Relaxed structures: HfO2

Biaxial strain was applied to HfO2 in the (001) plane. Positive strain is tensile. The atoms and the rest of the lattice relaxed, so that the only stress is the imposed one.

HfO2 (P21/c), -2.4% biaxial strain in the (001) plane, relaxed in PBEsol (VASP):
{"group": "P2_1/c", "cell": {"a": 4.956, "b": 5.033, "c": 5.363, "beta": 98.93}, "sites": [["Hf", "4e", 0.2789, 0.0425, 0.2085], ["O", "4e", 0.0678, 0.1746, 0.8537], ["O", "4e", 0.4421, 0.742, 0.9775]]}

HfO2 (P21/c), -1.2% biaxial strain in the (001) plane, relaxed in PBEsol (VASP):
{"group": "P2_1/c", "cell": {"a": 5.017, "b": 5.095, "c": 5.301, "beta": 99.27}, "sites": [["Hf", "4e", 0.2782, 0.0426, 0.208], ["O", "4e", 0.0705, 0.1669, 0.8459], ["O", "4e", 0.4444, 0.7417, 0.9795]]}

HfO2 (P21/c), +1.2% biaxial strain in the (001) plane, relaxed in PBEsol (VASP):
{"group": "P2_1/c", "cell": {"a": 5.139, "b": 5.219, "c": 5.197, "beta": 100.06}, "sites": [["Hf", "4e", 0.2764, 0.043, 0.2073], ["O", "4e", 0.0714, 0.1594, 0.8364], ["O", "4e", 0.4498, 0.7419, 0.9814]]}

HfO2 (P21/c), +2.4% biaxial strain in the (001) plane, relaxed in PBEsol (VASP):
{"group": "P2_1/c", "cell": {"a": 5.2, "b": 5.28, "c": 5.154, "beta": 100.52}, "sites": [["Hf", "4e", 0.2755, 0.0436, 0.207], ["O", "4e", 0.0709, 0.1573, 0.8333], ["O", "4e", 0.4526, 0.742, 0.9816]]}

HfO2 (P21/c), +2.4% biaxial strain in the (001) plane, other dimensions held, relaxed in PBEsol (VASP):
{"group": "P2_1/c", "cell": {"a": 5.199, "b": 5.28, "c": 5.249, "beta": 99.87}, "sites": [["Hf", "4e", 0.2751, 0.0447, 0.2079], ["O", "4e", 0.068, 0.166, 0.8438], ["O", "4e", 0.4539, 0.742, 0.9778]]}
